ScSbO4 (I41/a)

ScSbO4 was modelled from LaSbO4 (I41/a) by replacing La by Sc.

We optimised the atoms and lattice with plane-wave HSE06, keeping the symmetry. For comparison we relaxed it with r2SCAN and the machine-learned potential MACE-MPA-0.

Computing times, on virtual CPUs of a shared AMD EPYC server
Method | k-points | One run
HSE06 | 6×6×6 | 89 s on 4 CPUs
r2SCAN | 6×6×6 | 40 s on 1 CPU
r2SCAN+D3(BJ) | 6×6×6 | 24 s on 1 CPU
HISS | 3×3×3 | 59 s on 1 CPU
MACE-MPA-0 | n/a | under 1 s on 1 CPU
One run is the wall time to compute the 12-atom cell from scratch, at fixed geometry with those k-points, plus any analysis of its bands, orbitals and charges, which differs between methods. Semilocal runs correct the energies, forces and stresses of HISS for a coarse k-mesh, and a single run's time leaves them out.

A machine-learned potential finds that this structure, once disturbed, distorts and gains at least 37 meV per atom. Spin-orbit coupling is left out of the properties listed below, though the crystal holds Sb.

The crystal is tetragonal (I41/a). Its primitive cell in fractional coordinates:
a, b, c = 6.394, 6.394, 6.394 Å; α, β, γ = 133.96°, 133.96°, 67.15°
O 0.0803 0.0396 0.4405
O 0.6697 0.2104 0.0595
O 0.7896 0.8491 0.4593
O 0.9604 0.4009 0.0407
O 0.5991 0.6398 0.5595
O 0.1509 0.6102 0.9405
O 0.3898 0.3303 0.5407
O 0.3602 0.9197 0.9593
Sb 0.25 0.75 0.5
Sb 0.5 0.5 0
Sc 0.75 0.25 0.5
Sc 0 0 0

Band gap (eV): HSE06 gives 4.50, r2SCAN gives 3.27
Formation energy (eV/atom): HSE06 gives −2.309, r2SCAN gives −2.458, MACE-MPA-0 gives −2.397
Volume per atom (Å³): HSE06 gives 11.11, r2SCAN gives 11.16, MACE-MPA-0 gives 11.54
Harmonic-mean electron mass (m_e): r2SCAN gives 0.457
Highest TO phonon at Γ (cm⁻¹): HSE06 gives 769, r2SCAN gives 753, MACE-MPA-0 gives 708

In HSE06 the gap is nearly direct. The hybrid HISS in a DFT program disagrees on the band gap, giving 5.82 eV.

At 0 K, HSE06 finds it unstable, with imaginary vibration at the zone centre (down to 82i cm⁻¹).